Relaxed structures: FeNiO2

In FeNiO2, every Fe atom was replaced by Mn, Co or Zn. Each began in the structure of FeNiO2, and the atoms and the lattice relaxed within its symmetry.

MnNiO2 (C2/m), spin-polarized, relaxed in PBEsol (VASP):
{"group": "C2/m", "cell": {"a": 5.238, "b": 3.038, "c": 5.046, "beta": 110.22}, "sites": [["Mn", "2a", 0, 0, 0], ["Ni", "2d", 0, 0.5, 0.5], ["O", "4i", 0.25, 0, 0.7479]]}

CoNiO2 (C2/m), spin-polarized, relaxed in PBEsol (VASP):
{"group": "C2/m", "cell": {"a": 5.167, "b": 2.823, "c": 5.112, "beta": 108.5}, "sites": [["Co", "2a", 0, 0, 0], ["Ni", "2d", 0, 0.5, 0.5], ["O", "4i", 0.247, 0.5, 0.2501]]}

ZnNiO2 (C2/m), spin-polarized, not the ground state, relaxed in PBEsol (VASP):
{"group": "C2/m", "cell": {"a": 5.162, "b": 2.986, "c": 5.142, "beta": 109.57}, "sites": [["Ni", "2d", 0, 0.5, 0.5], ["O", "4i", 0.2472, 0, 0.7436], ["Zn", "2a", 0, 0, 0]]}

MnNiO2 (C2/m), held on the lattice of FeNiO2, spin-polarized, relaxed in PBEsol (VASP):
{"group": "C2/m", "cell": {"a": 5.349, "b": 2.842, "c": 4.99, "beta": 106.84}, "sites": [["Mn", "2a", 0, 0, 0], ["Ni", "2d", 0, 0.5, 0.5], ["O", "4i", 0.2459, 0.5, 0.2501]]}
